Crystal record: Cs4OI2 (I4/mmm)

Cs4OI2 was derived from Na4OI2 (I4/mmm) by replacing Na by Cs.

The geometry is from PBEsol (VASP, 520 eV cutoff) under symmetry constraints. Single-point runs followed with the hybrid HSE06 (VASP). Values from the machine-learned potential PET-OMAD-S follow a separate relaxation.

Computing times, on virtual CPUs of a shared AMD EPYC server
Method | k-points | One run
PBEsol (VASP) | 5×5×5 | 2 min on 1 CPU
r2SCAN (VASP) | 5×5×5 | 4.7 min on 1 CPU
MS-PBEl (VASP) | 5×5×5 | 3.7 min on 1 CPU
r2SCAN0 (VASP) | 3×3×3 | 2.3 min on 8 CPUs
HSE06 (VASP) | 3×3×3 | 3.2 min on 8 CPUs
PET-OMAD-S | n/a | under 1 s on 1 CPU
One run is the wall time to compute the 7-atom cell from scratch, at fixed geometry with those k-points, plus any analysis of its bands, orbitals and charges, which differs between methods.

Spin-orbit coupling is left out of the properties listed below, though the crystal holds I. The formation energy's elemental references include the I2 molecule.

data_Cs4OI2
_symmetry_space_group_name_H-M 'I4/mmm'
_symmetry_Int_Tables_number 139
_cell_length_a 5.828
_cell_length_b 5.828
_cell_length_c 18.776
_cell_angle_alpha 90
_cell_angle_beta 90
_cell_angle_gamma 90
loop_
_atom_site_label
_atom_site_fract_x
_atom_site_fract_y
_atom_site_fract_z
O1 0 0 0
Cs1 0 0.5 0
Cs2 0 0 0.1473
I1 0 0 0.3597

Property | Method and value
Band gap (eV) | PBEsol gives 0.90, HSE06 gives 2.01
Formation energy (eV/atom) | PBEsol gives −1.450
Volume per atom (Å³) | PBEsol gives 45.56, PET-OMAD-S gives 44.80
Bulk modulus (GPa) | PBEsol gives 11
Harmonic-mean electron mass (m_e) | PBEsol gives 0.347
Shear modulus (GPa) | PBEsol gives 4

In PBEsol the gap is direct; the valence edge is mainly O p. In Quantum ESPRESSO, PBEsol gives a band gap of 1.01 eV. MS-PBEl in the program VASP disagrees on the volume per atom, giving 52.11 Å³. r2SCAN0 typically makes a semiconductor's gap 0.7 eV too wide. The hybrid r2SCAN0 in the program VASP disagrees on the band gap, giving 2.92 eV.

At 0 K, PBEsol finds no imaginary vibration at the zone centre, though PET-OMAD-S finds almost no stiffness against one strain.